Relaxed structures from a DFT study of interstitial K in AlN (P63mc)

They can include metastable forms and reference structures, such as a clean host or a free molecule. Learned potentials proposed many of the starting structures, and made any amorphous part.

A periodic cell (Al32KN32, charge +1), relaxed in r2SCAN:
65
Lattice="7.7677 2.6908 -4.9791 -1.5535 8.0724 -4.9791 7.7677 2.6908 4.9791" pbc="T T T"
K 5.284 10.22 -9.077
N 7.723 9.83 -8.059
Al 3.069 8.962 -7.243
Al 6.297 8.898 -7.136
N 4.668 9.867 -7.027
N 10.884 11.684 -5.738
N 4.679 6.286 -5.577
N 7.797 6.301 -5.597
N 9.374 8.998 -5.573
N 2.972 8.904 -5.321
N 6.344 8.912 -5.26
Al 7.744 4.525 -5.078
Al 4.638 9.864 -5.115
Al 3.107 7.101 -4.954
Al 9.331 7.207 -4.989
Al 10.915 9.945 -5.007
Al 6.241 7.088 -4.936
Al 7.879 9.916 -4.937
N 4.717 4.44 -3.078
N 7.698 4.435 -3.084
N 1.583 4.493 -3.092
N 10.777 4.531 -3.08
N 3.105 7.093 -3.09
N 6.227 7.068 -3.092
N 9.307 7.191 -3.095
N 12.331 7.266 -3.087
N 4.646 9.871 -3.085
N 7.876 9.926 -3.084
N 13.993 9.936 -3.083
N 10.904 9.953 -3.081
Al 6.366 8.891 -2.801
Al 2.967 8.9 -2.749
Al 0.034 3.633 -2.511
Al 3.131 3.587 -2.509
Al 9.282 3.577 -2.49
Al 7.788 6.249 -2.494
Al 1.554 6.26 -2.487
Al 4.666 6.253 -2.489
Al 10.849 6.306 -2.471
Al 9.378 8.983 -2.508
Al 12.429 9.034 -2.492
Al 6.18 3.689 -2.156
Al 4.656 9.868 -1.236
N 13.978 6.354 -0.872
N 6.281 8.94 -0.874
N 1.517 0.885 -0.587
N 3.106 3.601 -0.609
N 9.348 3.602 -0.597
N 4.67 6.323 -0.6
N 7.799 6.301 -0.603
N 10.894 6.283 -0.581
N 9.354 8.938 -0.619
N 6.212 3.739 -0.279
Al 6.236 7.221 -0.066
Al 12.467 7.159 -0.053
Al 7.812 9.824 -0.099
Al 3.017 1.83 0.03
Al 10.938 4.492 -0.02
Al 4.575 4.575 0.042
Al 7.858 4.556 0.036
Al 9.347 7.174 -0.004
N 10.942 4.483 1.908
N 7.865 4.558 1.889
Al 6.211 3.765 2.173
Al 9.362 3.616 2.494

A periodic cell (Al32KN32, charge -1), relaxed in r2SCAN:
65
Lattice="7.7677 2.6908 -4.9791 -1.5535 8.0724 -4.9791 7.7677 2.6908 4.9791" pbc="T T T"
N 7.705 9.959 -8.275
Al 3.106 8.969 -7.168
Al 6.563 8.827 -7.096
N 4.774 9.834 -6.933
N 10.893 11.678 -5.763
N 4.676 6.284 -5.571
N 7.801 6.233 -5.501
N 9.461 8.999 -5.465
N 2.967 8.91 -5.286
Al 4.638 9.891 -5.057
Al 7.75 4.452 -5.028
Al 9.327 7.202 -4.982
Al 7.878 9.862 -4.974
Al 10.951 9.954 -4.99
Al 3.078 7.091 -4.921
Al 6.248 7.082 -4.915
N 6.25 8.934 -4.949
K 12.796 12.532 -4.083
N 13.917 9.928 -3.218
N 4.744 4.412 -3.076
N 7.695 4.42 -3.079
N 1.647 4.464 -3.141
N 10.76 4.551 -3.084
N 6.202 7.026 -3.06
N 3.03 7.063 -3.061
N 9.311 7.197 -3.09
N 12.331 7.288 -3.08
N 4.56 9.946 -3.075
N 7.9 9.975 -3.093
N 10.928 9.997 -3.061
Al 6.35 8.906 -2.942
Al 2.933 8.886 -2.742
Al 3.15 3.586 -2.518
Al 9.266 3.571 -2.527
Al 4.623 6.235 -2.499
Al 7.783 6.239 -2.517
Al 10.853 6.316 -2.477
Al 9.385 9.011 -2.542
Al 12.437 9.064 -2.501
Al 0.015 3.826 -2.435
Al 1.344 6.2 -2.408
Al 6.23 3.648 -2.163
Al 4.684 9.879 -1.276
N 6.291 8.948 -0.967
N 13.995 6.319 -0.817
N 1.539 0.935 -0.662
N 9.356 8.943 -0.661
N 3.12 3.605 -0.61
N 9.344 3.589 -0.61
N 4.669 6.319 -0.63
N 7.828 6.302 -0.638
N 10.916 6.274 -0.599
N 6.215 3.77 -0.287
Al 7.79 9.874 -0.196
Al 6.248 7.213 -0.147
Al 3.006 1.838 0.029
Al 10.946 4.478 -0.039
Al 4.587 4.592 0.039
Al 12.484 7.149 -0.039
Al 9.365 7.182 -0.023
Al 7.858 4.58 0.052
N 11.001 4.485 1.894
N 7.856 4.643 1.905
Al 6.22 3.816 2.215
Al 9.367 3.669 2.451

A periodic cell (Al32KN32, atomic moments summing to 0.4 μB), relaxed in r2SCAN:
65
Lattice="7.7677 2.6908 -4.9791 -1.5535 8.0724 -4.9791 7.7677 2.6908 4.9791" pbc="T T T"
N 7.71 9.908 -8.156
Al 3.096 8.962 -7.196
Al 6.463 8.835 -7.088
N 4.738 9.838 -6.962
N 10.895 11.685 -5.757
N 4.675 6.286 -5.575
N 7.797 6.254 -5.539
N 9.403 9.011 -5.527
N 2.971 8.907 -5.296
N 6.319 8.927 -5.114
Al 4.645 9.876 -5.082
Al 7.743 4.476 -5.048
Al 9.32 7.209 -4.99
Al 10.929 9.953 -5.004
Al 3.089 7.094 -4.934
Al 6.246 7.076 -4.926
Al 7.892 9.917 -4.93
K 12.87 12.687 -4.087
N 13.936 9.927 -3.165
N 4.74 4.42 -3.078
N 7.692 4.421 -3.081
N 1.629 4.467 -3.131
N 10.769 4.544 -3.082
N 6.207 7.049 -3.08
N 3.054 7.067 -3.072
N 9.304 7.2 -3.095
N 12.33 7.274 -3.086
N 4.614 9.901 -3.091
N 7.887 9.962 -3.078
N 10.909 9.974 -3.073
Al 6.361 8.901 -2.894
Al 2.948 8.887 -2.749
Al 3.147 3.584 -2.516
Al 9.272 3.582 -2.507
Al 0.022 3.754 -2.467
Al 1.436 6.215 -2.456
Al 4.638 6.239 -2.498
Al 7.78 6.244 -2.511
Al 10.849 6.314 -2.478
Al 9.377 8.999 -2.516
Al 12.426 9.047 -2.502
Al 6.213 3.659 -2.152
Al 4.68 9.875 -1.269
N 13.99 6.333 -0.852
N 6.291 8.945 -0.929
N 1.53 0.909 -0.618
N 3.109 3.607 -0.611
N 9.348 3.606 -0.6
N 4.663 6.319 -0.621
N 7.811 6.304 -0.627
N 10.909 6.281 -0.596
N 9.35 8.942 -0.635
N 6.217 3.756 -0.272
Al 6.237 7.218 -0.113
Al 12.48 7.152 -0.051
Al 7.794 9.85 -0.135
Al 3.012 1.837 0.031
Al 10.95 4.49 -0.031
Al 4.58 4.584 0.039
Al 9.357 7.175 -0.021
Al 7.86 4.578 0.05
N 10.981 4.481 1.902
N 7.865 4.62 1.904
Al 6.221 3.798 2.182
Al 9.366 3.655 2.481

A periodic cell (Al32KN32, charge -1), relaxed in r2SCAN:
65
Lattice="7.7677 2.6908 -4.9791 -1.5535 8.0724 -4.9791 7.7677 2.6908 4.9791" pbc="T T T"
N 7.877 9.91 -8.153
N 4.542 9.952 -8.164
Al 6.199 9.005 -8.054
Al 3.136 8.979 -7.442
Al 6.19 7.663 -6.102
N 4.6 6.287 -5.807
N 7.857 6.271 -5.807
N 9.279 8.945 -5.552
N 10.832 11.624 -5.562
N 3.127 8.96 -5.529
Al 7.851 4.478 -5.065
Al 9.302 7.145 -5.019
Al 3.157 7.155 -4.994
Al 12.358 12.611 -5.047
Al 4.693 9.788 -4.853
Al 10.783 9.863 -4.924
Al 7.733 9.763 -4.848
N 6.205 8.726 -4.595
K 6.235 6.233 -4.142
N 1.633 4.501 -3.073
N 4.656 4.541 -3.067
N 7.795 4.505 -3.063
N 10.856 4.451 -3.057
N 9.296 7.142 -3.072
N 12.403 7.078 -3.07
N 3.155 7.155 -3.059
N 10.825 9.893 -3.075
N 4.584 9.895 -2.912
N 7.847 9.876 -2.919
Al 6.213 8.918 -2.657
Al 12.369 8.904 -2.704
Al 9.322 3.532 -2.47
Al 3.138 3.578 -2.468
Al 6.214 3.575 -2.485
Al 10.86 6.224 -2.492
Al 1.54 6.276 -2.476
Al 3.078 8.945 -2.455
Al 9.351 8.941 -2.446
Al 7.882 6.235 -2.205
Al 4.563 6.258 -2.205
N 6.229 7.145 -2.098
N 1.611 0.905 -0.592
N 3.112 3.54 -0.575
N 6.231 3.517 -0.569
N 9.318 3.468 -0.563
N 10.885 6.219 -0.599
N 13.986 6.356 -0.572
N 9.373 8.919 -0.572
N 4.506 6.171 -0.37
N 7.935 6.151 -0.37
N 6.209 9.053 -0.264
Al 6.218 7.125 -0.201
Al 12.376 7.181 -0.085
Al 7.842 9.882 -0.057
Al 3.131 1.77 0.033
Al 4.653 4.381 0.049
Al 10.85 4.433 0.024
Al 7.796 4.36 0.055
Al 9.405 7.162 0.059
N 6.228 6.998 1.739
N 7.794 4.368 1.915
N 10.88 4.492 1.913
Al 7.846 6.201 2.288
Al 6.209 3.594 2.533
Al 9.369 3.572 2.522

A periodic cell (Al78KN78, charge +1), relaxed in r2SCAN:
157
Lattice="10.8748 2.6908 4.9791 6.2141 5.3816 -9.9581 -1.5535 8.0724 9.9581" pbc="T T T"
Al 7.734 6.266 -7.442
N 4.657 4.485 -7.028
N 10.895 6.291 -5.563
N 7.766 6.272 -5.538
N 4.652 6.43 -5.305
Al 4.636 4.479 -5.072
Al 9.334 7.182 -4.973
Al 12.462 7.185 -4.983
Al 7.829 4.5 -4.862
Al 6.257 7.215 -4.88
K 16.158 7.539 -4.072
N 4.648 4.489 -3.092
N 9.34 7.188 -3.078
N 12.48 7.168 -3.073
N 14.027 9.825 -3.083
N 7.776 9.866 -3.083
N 10.899 9.854 -3.078
N 7.808 4.506 -2.985
N 6.252 7.184 -3.009
Al 3.108 3.595 -2.511
Al 6.198 3.597 -2.532
Al 4.659 6.273 -2.512
Al 10.891 6.301 -2.487
Al 6.237 8.961 -2.464
Al 9.336 8.974 -2.484
Al 12.449 8.96 -2.471
Al 7.796 6.301 -2.446
Al 13.938 6.261 -2.256
Al 15.494 9.071 -2.154
N 4.719 11.623 -0.827
N 1.512 0.877 -0.582
N 3.091 3.584 -0.591
N 6.19 3.599 -0.62
N 4.651 6.293 -0.592
N 7.762 6.311 -0.568
N 10.851 6.31 -0.592
N 6.21 8.993 -0.569
N 9.318 8.977 -0.582
N 12.431 8.975 -0.563
N 7.791 11.65 -0.6
N 10.864 11.654 -0.593
N 13.963 11.656 -0.608
N 13.84 6.205 -0.381
Al 7.725 4.512 -0.06
Al 3.081 1.795 -0.001
Al 1.559 4.503 -0.001
Al 4.641 4.497 -0.019
Al 10.918 4.52 -0.04
Al 3.112 7.202 0.003
Al 6.196 7.19 0.001
Al 9.308 7.19 0.016
Al 4.665 9.899 -0.005
Al 7.772 9.864 0.017
Al 10.867 9.866 0.015
Al 6.258 12.522 -0.049
Al 12.417 12.532 -0.028
Al 9.326 12.552 0.018
Al 12.376 7.193 0.084
Al 13.932 9.909 0.111
N 6.142 1.82 1.848
N 7.7 4.536 1.827
N 10.928 4.54 1.848
N 15.547 12.48 1.834
N -0.068 1.754 1.901
N 3.06 1.786 1.905
N 1.547 4.483 1.895
N 4.636 4.497 1.891
N 3.106 7.21 1.906
N 6.19 7.205 1.904
N 9.306 7.186 1.917
N 4.649 9.936 1.922
N 7.756 9.878 1.918
N 10.853 9.867 1.919
N 6.149 12.523 1.911
N 12.407 12.508 1.864
N 9.307 12.56 1.917
N 12.405 7.214 1.965
N 13.943 9.886 1.982
Al 9.31 3.781 2.269
Al 12.258 14.273 2.321
Al 3.095 3.589 2.486
Al 6.186 3.607 2.465
Al 1.565 6.282 2.475
Al 4.648 6.29 2.486
Al 7.736 6.311 2.483
Al 10.872 6.318 2.503
Al 3.106 9 2.513
Al 6.201 8.985 2.506
Al 9.304 8.979 2.514
Al 12.405 8.99 2.547
Al 10.852 11.644 2.511
Al 7.753 11.667 2.515
Al 13.978 11.666 2.511
Al 9.277 14.358 2.492
Al 4.726 11.583 2.842
Al 13.968 15.248 3.793
N 9.314 3.664 4.144
N 12.431 14.364 4.255
N 0.033 3.586 4.373
N 3.12 3.587 4.386
N 6.228 3.589 4.37
N 1.578 6.273 4.37
N 4.67 6.273 4.388
N 7.77 6.277 4.391
N 10.866 6.312 4.398
N 3.116 8.979 4.421
N 6.223 8.955 4.413
N 9.318 8.986 4.415
N 12.421 8.995 4.434
N 7.789 11.673 4.418
N 10.895 11.683 4.412
N 13.989 11.701 4.403
N 4.785 11.586 4.673
Al 7.784 4.477 4.944
Al 10.859 4.542 4.926
Al 1.572 4.489 4.97
Al 4.673 4.481 4.978
Al 3.121 7.171 4.975
Al 6.219 7.164 4.987
Al 9.31 7.193 4.991
Al 7.763 9.876 5.008
Al 10.872 9.885 5.007
Al 9.338 12.572 4.998
Al 12.447 12.601 4.989
Al 1.54 9.825 5.06
Al 4.684 9.802 5.098
N 0.064 7.191 6.816
N 3.129 7.164 6.875
N 6.223 7.165 6.89
N 9.322 7.177 6.894
N 1.558 9.836 6.941
N 7.768 9.871 6.922
N 10.874 9.877 6.902
N 9.332 12.569 6.904
N 12.443 12.615 6.894
N 4.663 9.823 6.973
Al 1.593 6.272 7.453
Al 4.67 6.264 7.467
Al 7.769 6.261 7.455
Al 10.881 6.268 7.458
Al 3.1 8.942 7.508
Al 0 8.967 7.468
Al 6.224 8.952 7.507
Al 9.327 8.97 7.483
Al 7.79 11.667 7.514
Al 10.896 11.677 7.465
N 3.077 8.952 9.392
N 6.21 8.97 9.42
N 9.324 8.956 9.405
N 10.884 11.647 9.354
N 7.778 11.665 9.431
Al 9.328 7.123 9.908
Al 4.617 9.89 9.908
Al 7.771 9.863 9.941
Al 10.911 9.867 9.905
N 7.758 9.863 11.892
Al 9.479 8.868 12.239

A periodic cell (Al78KN78, charge -1), relaxed in r2SCAN:
157
Lattice="10.8748 2.6908 4.9791 6.2141 5.3816 -9.9581 -1.5535 8.0724 9.9581" pbc="T T T"
Al 7.831 6.226 -7.612
Al 6.216 7.647 -5.937
N 7.837 6.291 -5.764
N 10.867 6.279 -5.548
Al 4.601 4.476 -5.066
Al 9.291 7.171 -4.969
Al 12.417 7.171 -4.964
N 6.222 8.761 -4.51
K 6.223 6.193 -4.085
N 4.654 4.524 -3.083
N 7.8 4.522 -3.063
N 15.503 7.12 -3.102
N 12.419 7.174 -3.065
N 10.892 9.858 -3.06
N 9.295 7.164 -3.036
N 7.877 9.927 -2.896
Al 15.479 8.926 -2.644
Al 3.129 3.582 -2.507
Al 6.225 3.601 -2.469
Al 10.874 6.274 -2.469
Al 13.955 6.254 -2.495
Al 6.22 8.956 -2.532
Al 12.445 8.979 -2.49
Al 9.357 8.969 -2.409
Al 4.562 6.265 -2.169
Al 7.877 6.267 -2.164
N 6.22 7.123 -2.079
N 15.482 8.981 -0.794
N 1.592 0.873 -0.627
N 3.127 3.564 -0.626
N 6.22 3.594 -0.565
N 13.958 6.246 -0.597
N 10.908 6.263 -0.567
N 12.453 8.97 -0.578
N 10.899 11.662 -0.586
N 14.017 11.659 -0.581
N 9.365 8.948 -0.517
N 6.218 9.108 -0.475
N 4.647 11.698 -0.548
N 7.812 11.701 -0.544
N 4.515 6.208 -0.332
N 7.916 6.206 -0.325
Al 1.599 4.5 -0.068
Al 6.21 7.215 -0.15
Al 3.135 1.785 -0.043
Al 10.882 4.465 0.015
Al 12.438 7.178 0.008
Al 4.655 9.89 0.031
Al 7.787 9.89 0.014
Al 10.905 9.876 0.015
Al 14.028 9.866 -0.01
Al 6.229 12.536 -0.006
Al 12.457 12.543 0.011
Al 9.358 12.573 0.015
Al 4.641 4.431 0.098
Al 7.795 4.422 0.085
Al 3.032 7.178 0.126
Al 9.402 7.178 0.113
N 0.008 1.643 1.732
N 3.142 1.8 1.84
N 1.603 4.516 1.793
N 10.881 4.472 1.918
N 6.198 7.178 1.865
N 12.444 7.178 1.909
N 4.633 9.87 1.943
N 7.8 9.863 1.921
N 10.9 9.881 1.906
N 14.029 9.861 1.924
N 6.236 12.498 1.879
N 12.427 12.543 1.915
N 9.339 12.564 1.915
N 4.648 4.437 1.976
N 7.754 4.441 1.954
N 3.06 7.178 2.001
N 9.367 7.182 1.985
N 15.44 12.614 2.066
Al 7.744 6.282 2.418
Al 6.217 8.959 2.444
Al 3.063 3.571 2.523
Al 6.201 3.558 2.529
Al 9.312 3.569 2.488
Al 1.533 6.236 2.542
Al 4.663 6.274 2.467
Al 10.902 6.267 2.506
Al 3.097 8.971 2.528
Al 9.344 8.989 2.494
Al 12.442 8.986 2.486
Al 7.796 11.639 2.478
Al 4.657 11.658 2.478
Al 10.882 11.664 2.51
Al 12.435 14.335 2.498
Al 9.323 14.354 2.501
Al 13.966 11.658 2.57
N 7.742 6.279 4.326
N 3.073 3.582 4.428
N 6.192 3.569 4.41
N 9.29 3.571 4.365
N 1.536 6.2 4.44
N 4.659 6.268 4.393
N 10.89 6.26 4.411
N 3.108 8.964 4.421
N 6.216 8.975 4.378
N 9.326 8.988 4.374
N 12.403 8.986 4.374
N 7.808 11.639 4.384
N 4.668 11.694 4.395
N 10.873 11.655 4.412
N 12.411 14.336 4.398
N 13.959 11.641 4.465
Al 10.884 4.42 4.869
Al 7.74 4.502 4.924
Al 9.282 7.186 4.875
Al 6.293 12.549 4.899
Al 4.641 4.479 4.991
Al 3.102 7.147 4.982
Al 6.21 7.174 4.963
Al 1.55 9.838 4.984
Al 7.773 9.848 4.979
Al 4.672 9.875 4.973
Al 10.862 9.859 4.998
Al 12.417 12.55 5.013
Al 9.334 12.558 4.998
Al 13.961 15.237 4.972
Al 1.535 4.425 5.175
N 9.274 7.207 6.742
N 7.745 4.504 6.809
N 0.009 7.158 6.905
N 3.131 7.193 6.883
N 6.228 7.173 6.876
N 10.868 9.843 6.902
N 1.568 9.863 6.871
N 4.683 9.89 6.879
N 7.776 9.861 6.887
N 12.404 12.538 6.909
N 9.324 12.55 6.901
Al 10.869 6.29 7.1
Al 0.023 8.951 7.449
Al 1.594 6.307 7.532
Al 4.676 6.277 7.469
Al 7.803 6.28 7.461
Al 9.321 8.93 7.478
Al 3.136 8.976 7.457
Al 6.224 8.961 7.47
Al 7.774 11.645 7.486
Al 10.866 11.63 7.494
N 9.345 8.884 9.389
N 3.144 8.973 9.353
N 6.228 8.957 9.374
N 7.789 11.614 9.39
N 10.874 11.616 9.396
Al 7.798 9.815 9.969
Al 10.875 9.81 9.99
Al 4.681 9.86 9.968
Al 9.353 7.109 10.13
N 4.67 9.849 11.867
N 7.768 9.864 11.864
Al 9.312 8.987 12.509

A periodic cell (Al32KN32, charge +1), relaxed in r2SCAN:
65
Lattice="7.7677 2.6908 -4.9791 -1.5535 8.0724 -4.9791 7.7677 2.6908 4.9791" pbc="T T T"
Al 6.216 9.039 -8.199
N 4.589 9.895 -8.028
N 7.847 9.88 -8.037
Al 3.087 8.965 -7.427
Al 6.223 7.297 -6.078
N 7.848 6.243 -5.787
N 4.601 6.251 -5.786
N 9.315 8.936 -5.555
N 10.851 11.641 -5.556
N 3.114 8.946 -5.537
Al 7.856 4.443 -5.052
N 6.21 8.833 -5.107
Al 9.307 7.139 -5.001
Al 0.097 7.196 -4.984
Al 3.155 7.151 -4.988
Al 12.345 12.606 -4.982
Al 4.644 9.83 -4.933
Al 7.783 9.813 -4.94
Al 10.794 9.878 -4.914
K 6.23 6.143 -4.087
N 10.871 4.447 -3.059
N 1.644 4.505 -3.066
N 9.289 7.139 -3.058
N 12.417 7.082 -3.057
N 3.166 7.154 -3.052
N 10.796 9.89 -3.065
N 4.66 4.528 -3.043
N 7.797 4.506 -3.042
N 4.626 9.867 -3.012
N 7.803 9.853 -3.024
N 13.988 9.865 -2.965
Al 6.213 8.926 -2.852
Al 12.316 8.896 -2.7
Al 3.139 3.57 -2.452
Al 6.218 3.578 -2.452
Al 9.335 3.56 -2.451
Al 10.861 6.223 -2.492
Al 1.583 6.27 -2.463
Al 3.101 8.949 -2.465
Al 9.313 8.937 -2.453
Al 7.887 6.25 -2.181
Al 4.56 6.264 -2.183
N 6.227 7.229 -2.156
N 1.614 0.878 -0.59
N 3.115 3.549 -0.56
N 9.322 3.523 -0.562
N 6.22 3.55 -0.564
N 10.858 6.224 -0.598
N 13.978 6.318 -0.551
N 9.356 8.932 -0.568
N 4.572 6.214 -0.319
N 7.862 6.199 -0.316
Al 6.217 7.192 -0.254
Al 12.356 7.151 -0.075
N 6.215 9.061 -0.149
Al 3.131 1.77 0.033
Al 10.852 4.45 0.026
Al 4.655 4.393 0.062
Al 7.781 4.374 0.066
Al 9.396 7.176 0.068
N 7.779 4.379 1.926
N 10.87 4.486 1.916
Al 7.894 6.195 2.281
Al 6.214 3.564 2.535
Al 9.353 3.551 2.509

A periodic cell (Al32KN32, charge -1), relaxed in r2SCAN:
65
Lattice="7.7677 2.6908 -4.9791 -1.5535 8.0724 -4.9791 7.7677 2.6908 4.9791" pbc="T T T"
N 7.791 9.886 -8.033
N 4.695 9.8 -7.893
Al 3.144 8.94 -7.399
Al 6.253 8.963 -7.405
N 7.674 6.384 -5.77
N 9.379 8.982 -5.552
N 4.682 6.258 -5.484
N 3.221 8.931 -5.529
N 6.282 8.987 -5.525
N 10.975 11.714 -5.52
Al 0.076 7.171 -4.995
Al 9.275 7.209 -5.021
Al 4.718 9.839 -4.977
Al 3.131 7.177 -4.934
Al 6.218 7.216 -4.94
Al 7.831 9.829 -4.904
Al 10.901 9.911 -4.918
Al 4.603 4.493 -4.773
Al 12.495 12.611 -4.821
N 6.294 3.694 -4.646
K 8.573 4.783 -4.283
N 12.206 7.239 -3.246
N 1.617 4.551 -3.062
N 9.235 7.137 -3.076
N 7.793 9.803 -3.062
N 4.689 9.863 -3.083
N 13.933 9.901 -3.069
N 10.876 4.459 -3.047
N 3.119 7.235 -3.042
N 6.225 7.183 -3.031
N 10.88 9.86 -3.028
N 4.57 4.547 -2.861
Al 6.232 3.61 -2.678
Al 1.597 6.316 -2.467
Al 10.847 6.281 -2.493
Al 9.34 8.949 -2.451
Al 3.07 3.566 -2.421
Al 4.648 6.344 -2.432
Al 12.447 8.899 -2.448
Al 3.16 9.026 -2.441
Al 6.22 9.02 -2.443
Al 9.415 3.512 -2.236
N 7.785 4.479 -2.163
Al 7.724 6.356 -2.244
Al 14.591 7.336 -1.099
N 1.895 0.707 -0.784
N 3.012 3.523 -0.566
N 10.906 6.279 -0.568
N 4.66 6.355 -0.574
N 9.401 8.93 -0.562
N 6.228 9.037 -0.549
N 9.508 3.514 -0.415
N 7.765 6.45 -0.396
N 6.134 3.588 -0.245
Al 7.829 4.508 -0.227
Al 4.537 4.534 -0.109
Al 3.238 1.716 -0.034
Al 10.981 4.503 0.066
Al 9.382 7.201 0.052
Al 6.168 7.26 0.057
N 7.963 4.556 1.727
Al 6.16 3.707 1.815
N 10.995 4.522 1.916
Al 7.796 6.358 2.27
Al 9.425 3.568 2.405

A periodic cell (Al78KN78, charge -1), relaxed in r2SCAN:
157
Lattice="10.8748 2.6908 4.9791 6.2141 5.3816 -9.9581 -1.5535 8.0724 9.9581" pbc="T T T"
Al 7.781 6.336 -7.65
Al 6.807 4.66 -5.932
N 7.668 6.377 -5.76
N 10.835 6.236 -5.572
N 4.672 6.231 -5.548
Al 9.286 7.215 -5.056
Al 6.189 7.211 -4.961
Al 12.399 7.159 -4.998
Al 4.561 4.478 -4.745
K 8.594 4.78 -4.266
N 15.409 7.195 -3.286
N 6.215 7.145 -3.059
N 9.264 7.132 -3.11
N 12.392 7.152 -3.086
N 7.771 9.835 -3.105
N 10.878 9.844 -3.098
N 13.989 9.838 -3.085
N 4.518 4.543 -2.879
Al 6.192 3.579 -2.543
Al 10.849 6.25 -2.491
Al 13.977 6.289 -2.507
Al 9.33 8.94 -2.512
Al 12.431 8.949 -2.502
Al 15.549 8.903 -2.512
Al 6.221 8.953 -2.498
Al 3.044 3.582 -2.4
Al 4.635 6.305 -2.4
N 7.802 4.482 -2.17
Al 7.73 6.335 -2.245
N 7.814 11.611 -0.657
N 1.559 0.915 -0.618
N 10.861 6.267 -0.585
N 13.989 6.288 -0.585
N 6.216 8.973 -0.617
N 9.352 8.958 -0.616
N 12.438 8.953 -0.594
N 10.899 11.636 -0.614
N 13.997 11.632 -0.589
N 4.67 11.666 -0.569
N 6.086 3.518 -0.508
N 3.05 3.582 -0.527
N 4.659 6.314 -0.515
N 7.75 6.415 -0.397
Al 7.723 4.466 -0.202
Al 6.297 12.566 -0.13
Al 3.12 1.792 -0.004
Al 4.628 4.483 0.018
Al 3.1 7.186 0.04
Al 12.417 7.166 0.005
Al 4.676 9.843 -0.044
Al 7.784 9.832 -0.036
Al 13.984 9.846 0.009
Al 10.885 9.854 -0.006
Al 9.344 12.525 -0.024
Al 12.439 12.526 0
Al 10.93 4.491 0.066
Al 6.185 7.227 0.102
Al 9.34 7.2 0.07
N 6.371 12.603 1.709
N -0.037 1.796 1.821
N 7.745 4.493 1.833
N 7.772 9.824 1.837
N 4.667 9.878 1.842
N 9.39 12.55 1.849
N 3.142 1.827 1.883
N 1.534 4.493 1.932
N 4.642 4.519 1.926
N 10.903 4.506 1.938
N 3.095 7.206 1.939
N 9.334 7.185 1.947
N 12.403 7.172 1.904
N 10.878 9.848 1.899
N 13.976 9.872 1.909
N 12.444 12.528 1.885
N 15.543 12.545 1.905
N 6.186 7.222 1.978
Al 4.638 11.749 2.015
Al 6.216 3.591 2.432
Al 9.294 3.61 2.394
Al 7.846 11.625 2.409
Al 3.111 3.611 2.475
Al 1.552 6.29 2.512
Al 4.652 6.299 2.518
Al 7.755 6.268 2.455
Al 10.866 6.291 2.521
Al 3.137 9.01 2.519
Al 6.212 9.023 2.526
Al 9.316 8.975 2.523
Al 12.431 8.959 2.504
Al 10.902 11.635 2.482
Al 13.981 11.654 2.489
Al 9.324 14.325 2.467
Al 12.397 14.316 2.468
N 8.082 11.463 4.188
N 9.299 3.611 4.3
N 12.378 14.314 4.345
N -0.011 3.597 4.389
N 3.106 3.61 4.374
N 6.205 3.57 4.365
N 1.564 6.295 4.407
N 4.663 6.29 4.412
N 7.755 6.269 4.381
N 10.87 6.276 4.403
N 9.354 8.911 4.421
N 3.164 9.019 4.419
N 6.215 9.01 4.428
N 12.444 8.956 4.408
N 10.993 11.617 4.381
N 14.002 11.655 4.382
Al 13.908 15.276 4.822
Al 10.846 4.476 4.912
Al 9.45 12.468 4.908
Al 1.551 4.492 4.962
Al 4.673 4.488 4.962
Al 7.757 4.473 4.955
Al 9.311 7.141 4.984
Al 3.126 7.204 4.984
Al 6.223 7.193 4.979
Al 12.4 7.172 5.016
Al 10.887 9.838 4.992
Al 1.592 9.88 4.999
Al 7.815 9.858 4.983
Al 12.475 12.555 4.99
Al 4.703 9.899 5.157
N 4.698 11.744 5.389
N 0.004 7.167 6.894
N 3.111 7.154 6.87
N 6.237 7.153 6.885
N 9.313 7.163 6.888
N 1.57 9.873 6.898
N 7.769 9.877 6.919
N 10.875 9.863 6.897
N 9.315 12.507 6.89
N 12.441 12.561 6.892
N 4.668 9.743 7.039
Al 1.576 6.246 7.428
Al 4.674 6.262 7.449
Al 7.774 6.243 7.465
Al 10.859 6.259 7.461
Al 3.1 8.93 7.514
Al 6.236 8.933 7.534
Al 0.013 8.978 7.461
Al 9.324 8.953 7.478
Al 10.894 11.658 7.486
Al 7.835 11.572 7.757
N 3.079 8.923 9.389
N 6.24 8.943 9.428
N 9.341 8.948 9.385
N 10.918 11.666 9.39
N 7.887 11.574 9.599
Al 9.32 7.165 9.961
Al 4.636 9.841 9.96
Al 10.881 9.87 9.97
Al 7.793 9.799 10.052
N 4.652 9.845 11.865
N 7.768 9.824 11.93
Al 9.331 8.952 12.466
